Relaxed structures: Cu2ZnSnSe4

A uniaxial stress strained Cu2ZnSnSe4 along [110]. Positive strain is tensile. The atoms and the rest of the lattice relaxed, so that the only stress is the imposed one.

Cu2ZnSnSe4 (I-42m), relaxed in PBEsol+U (VASP):
{"group": "I-42m", "cell": {"a": 5.641, "c": 11.344}, "sites": [["Cu", "4d", 0, 0.5, 0.25], ["Se", "8i", 0.2399, 0.2399, 0.8659], ["Sn", "2b", 0, 0, 0.5], ["Zn", "2a", 0, 0, 0]]}

Cu2ZnSnSe4 (I-42m), relaxed in vdW-DF-C09 (SIESTA):
{"group": "I-42m", "cell": {"a": 5.746, "c": 11.473}, "sites": [["Cu", "4d", 0, 0.5, 0.25], ["Se", "8i", 0.2394, 0.2394, 0.8643], ["Sn", "2b", 0, 0, 0.5], ["Zn", "2a", 0, 0, 0]]}

Cu2ZnSnSe4 (I-42m), -0.8% uniaxial strain along [110], relaxed in PBEsol (our DFT code):
{"group": "Fmm2", "cell": {"a": 7.942, "b": 8.007, "c": 11.366}, "sites": [["Cu", "8b", 0.25, 0.25, 0.2506], ["Se", "8c", 0, 0.2393, 0.1356], ["Se", "8d", 0.2392, 0, 0.8635], ["Sn", "4a", 0, 0, 0.5003], ["Zn", "4a", 0, 0, 0.0002]]}

Cu2ZnSnSe4 (I-42m), -0.8% uniaxial strain along [110], relaxed in PBEsol+U (VASP):
{"group": "Fmm2", "cell": {"a": 7.913, "b": 7.977, "c": 11.402}, "sites": [["Cu", "8b", 0.25, 0.25, 0.2506], ["Se", "8c", 0, 0.2397, 0.1335], ["Se", "8d", 0.2396, 0, 0.8657], ["Sn", "4a", 0, 0, 0.5003], ["Zn", "4a", 0, 0, 0.0001]]}

Cu2ZnSnSe4 (I-42m), -0.8% uniaxial strain along [110], relaxed in r2SCAN (our DFT code):
{"group": "Fmm2", "cell": {"a": 7.982, "b": 8.047, "c": 11.474}, "sites": [["Cu", "8b", 0.25, 0.25, 0.2506], ["Se", "8c", 0, 0.241, 0.1337], ["Se", "8d", 0.241, 0, 0.8655], ["Sn", "4a", 0, 0, 0.5003], ["Zn", "4a", 0, 0, 0.0001]]}

Cu2ZnSnSe4 (I-42m), -0.8% uniaxial strain along [110], relaxed in HSE06 (our DFT code):
{"group": "Fmm2", "cell": {"a": 8.009, "b": 8.068, "c": 11.556}, "sites": [["Cu", "8b", 0.25, 0.25, 0.2506], ["Se", "8c", 0, 0.2443, 0.1312], ["Se", "8d", 0.244, 0, 0.868], ["Sn", "4a", 0, 0, 0.5002], ["Zn", "4a", 0, 0, 0.0001]]}

Cu2ZnSnSe4 (I-42m), -0.8% uniaxial strain along [110], relaxed in HISS (our DFT code):
{"group": "Fmm2", "cell": {"a": 7.96, "b": 8.019, "c": 11.525}, "sites": [["Cu", "8b", 0.25, 0.25, 0.2506], ["Se", "8c", 0, 0.2448, 0.13], ["Se", "8d", 0.2445, 0, 0.8693], ["Sn", "4a", 0, 0, 0.5002], ["Zn", "4a", 0, 0, 0.0001]]}

Cu2ZnSnSe4 (I-42m), -1.6% uniaxial strain along [110], relaxed in PBEsol (our DFT code):
{"group": "Fmm2", "cell": {"a": 7.878, "b": 8.009, "c": 11.421}, "sites": [["Cu", "8b", 0.25, 0.25, 0.2512], ["Se", "8c", 0, 0.2392, 0.135], ["Se", "8d", 0.2391, 0, 0.8633], ["Sn", "4a", 0, 0, 0.5006], ["Zn", "4a", 0, 0, 0.0004]]}

Cu2ZnSnSe4 (I-42m), -1.6% uniaxial strain along [110], relaxed in PBEsol+U (VASP):
{"group": "Fmm2", "cell": {"a": 7.85, "b": 7.977, "c": 11.458}, "sites": [["Cu", "8b", 0.25, 0.25, 0.2512], ["Se", "8c", 0, 0.2396, 0.133], ["Se", "8d", 0.2394, 0, 0.8654], ["Sn", "4a", 0, 0, 0.5006], ["Zn", "4a", 0, 0, 0.0003]]}

Cu2ZnSnSe4 (I-42m), -1.6% uniaxial strain along [110], relaxed in r2SCAN (our DFT code):
{"group": "Fmm2", "cell": {"a": 7.918, "b": 8.047, "c": 11.529}, "sites": [["Cu", "8b", 0.25, 0.25, 0.2512], ["Se", "8c", 0, 0.2409, 0.1332], ["Se", "8d", 0.2408, 0, 0.8652], ["Sn", "4a", 0, 0, 0.5006], ["Zn", "4a", 0, 0, 0.0003]]}

Cu2ZnSnSe4 (I-42m), -1.6% uniaxial strain along [110], relaxed in HSE06 (our DFT code):
{"group": "Fmm2", "cell": {"a": 7.944, "b": 8.063, "c": 11.613}, "sites": [["Cu", "8b", 0.25, 0.25, 0.2512], ["Se", "8c", 0, 0.2441, 0.1307], ["Se", "8d", 0.2438, 0, 0.8677], ["Sn", "4a", 0, 0, 0.5005], ["Zn", "4a", 0, 0, 0.0002]]}

Cu2ZnSnSe4 (I-42m), -1.6% uniaxial strain along [110], relaxed in HISS (our DFT code):
{"group": "Fmm2", "cell": {"a": 7.896, "b": 8.015, "c": 11.582}, "sites": [["Cu", "8b", 0.25, 0.25, 0.2513], ["Se", "8c", 0, 0.2447, 0.1294], ["Se", "8d", 0.2442, 0, 0.869], ["Sn", "4a", 0, 0, 0.5004], ["Zn", "4a", 0, 0, 0.0003]]}

Cu2ZnSnSe4 (I-42m), -2.4% uniaxial strain along [110], relaxed in PBEsol (our DFT code):
{"group": "Fmm2", "cell": {"a": 7.814, "b": 8.012, "c": 11.475}, "sites": [["Cu", "8b", 0.25, 0.25, 0.2519], ["Se", "8c", 0, 0.2392, 0.1344], ["Se", "8d", 0.2389, 0, 0.863], ["Sn", "4a", 0, 0, 0.5008], ["Zn", "4a", 0, 0, 0.0006]]}

Cu2ZnSnSe4 (I-42m), -2.4% uniaxial strain along [110], relaxed in PBEsol+U (VASP):
{"group": "Fmm2", "cell": {"a": 7.786, "b": 7.978, "c": 11.514}, "sites": [["Cu", "8b", 0.25, 0.25, 0.2518], ["Se", "8c", 0, 0.2395, 0.1324], ["Se", "8d", 0.2392, 0, 0.8651], ["Sn", "4a", 0, 0, 0.5008], ["Zn", "4a", 0, 0, 0.0004]]}

Cu2ZnSnSe4 (I-42m), -2.4% uniaxial strain along [110], relaxed in GAM (VASP):
{"group": "Fmm2", "cell": {"a": 8.105, "b": 8.303, "c": 11.994}, "sites": [["Cu", "8b", 0.25, 0.25, 0.2513], ["Se", "8c", 0, 0.2447, 0.1298], ["Se", "8d", 0.2444, 0, 0.8683], ["Sn", "4a", 0, 0, 0.5009], ["Zn", "4a", 0, 0, 0.0001]]}

Cu2ZnSnSe4 (I-42m), -2.4% uniaxial strain along [110], relaxed in r2SCAN (our DFT code):
{"group": "Fmm2", "cell": {"a": 7.853, "b": 8.048, "c": 11.584}, "sites": [["Cu", "8b", 0.25, 0.25, 0.2518], ["Se", "8c", 0, 0.2408, 0.1326], ["Se", "8d", 0.2406, 0, 0.8649], ["Sn", "4a", 0, 0, 0.5009], ["Zn", "4a", 0, 0, 0.0004]]}

Cu2ZnSnSe4 (I-42m), -2.4% uniaxial strain along [110], relaxed in HSE06 (our DFT code):
{"group": "Fmm2", "cell": {"a": 7.88, "b": 8.062, "c": 11.672}, "sites": [["Cu", "8b", 0.25, 0.25, 0.2519], ["Se", "8c", 0, 0.2441, 0.1302], ["Se", "8d", 0.2434, 0, 0.8675], ["Sn", "4a", 0, 0, 0.5006], ["Zn", "4a", 0, 0, 0.0005]]}

Cu2ZnSnSe4 (I-42m), -2.4% uniaxial strain along [110], relaxed in HISS (our DFT code):
{"group": "Fmm2", "cell": {"a": 7.832, "b": 8.013, "c": 11.638}, "sites": [["Cu", "8b", 0.25, 0.25, 0.2519], ["Se", "8c", 0, 0.2447, 0.1289], ["Se", "8d", 0.2439, 0, 0.8687], ["Sn", "4a", 0, 0, 0.5006], ["Zn", "4a", 0, 0, 0.0005]]}

Cu2ZnSnSe4 (I-42m), -2.4% uniaxial strain along [110], relaxed in vdW-DF-C09 (SIESTA):
{"group": "Fmm2", "cell": {"a": 7.931, "b": 8.134, "c": 11.65}, "sites": [["Cu", "8b", 0.25, 0.25, 0.2521], ["Se", "8c", 0, 0.2391, 0.1338], ["Se", "8d", 0.2391, 0, 0.8635], ["Sn", "4a", 0, 0, 0.5009], ["Zn", "4a", 0, 0, 0.0003]]}

Cu2ZnSnSe4 (I-42m), -2.4% uniaxial strain along [110], other dimensions held, relaxed in PBEsol (our DFT code):
{"group": "Fmm2", "cell": {"a": 7.814, "b": 8.006, "c": 11.308}, "sites": [["Cu", "8b", 0.25, 0.25, 0.2519], ["Se", "8c", 0, 0.2389, 0.1347], ["Se", "8d", 0.2388, 0, 0.8626], ["Sn", "4a", 0, 0, 0.5009], ["Zn", "4a", 0, 0, 0.0006]]}

Cu2ZnSnSe4 (I-42m), -2.4% uniaxial strain along [110], other dimensions held, relaxed in PBEsol+U (VASP):
{"group": "Fmm2", "cell": {"a": 7.786, "b": 7.977, "c": 11.344}, "sites": [["Cu", "8b", 0.25, 0.25, 0.2519], ["Se", "8c", 0, 0.2392, 0.1329], ["Se", "8d", 0.239, 0, 0.8645], ["Sn", "4a", 0, 0, 0.5009], ["Zn", "4a", 0, 0, 0.0005]]}

Cu2ZnSnSe4 (I-42m), -2.4% uniaxial strain along [110], other dimensions held, relaxed in r2SCAN (our DFT code):
{"group": "Fmm2", "cell": {"a": 7.853, "b": 8.046, "c": 11.418}, "sites": [["Cu", "8b", 0.25, 0.25, 0.2518], ["Se", "8c", 0, 0.2406, 0.133], ["Se", "8d", 0.2405, 0, 0.8645], ["Sn", "4a", 0, 0, 0.5009], ["Zn", "4a", 0, 0, 0.0005]]}

Cu2ZnSnSe4 (I-42m), -2.4% uniaxial strain along [110], other dimensions held, relaxed in HSE06 (our DFT code):
{"group": "Fmm2", "cell": {"a": 7.88, "b": 8.074, "c": 11.497}, "sites": [["Cu", "8b", 0.25, 0.25, 0.252], ["Se", "8c", 0, 0.2439, 0.1306], ["Se", "8d", 0.2433, 0, 0.8668], ["Sn", "4a", 0, 0, 0.5008], ["Zn", "4a", 0, 0, 0.0005]]}

Cu2ZnSnSe4 (I-42m), -2.4% uniaxial strain along [110], other dimensions held, relaxed in HISS (our DFT code):
{"group": "Fmm2", "cell": {"a": 7.832, "b": 8.025, "c": 11.466}, "sites": [["Cu", "8b", 0.25, 0.25, 0.252], ["Se", "8c", 0, 0.2445, 0.1294], ["Se", "8d", 0.2437, 0, 0.868], ["Sn", "4a", 0, 0, 0.5006], ["Zn", "4a", 0, 0, 0.0005]]}
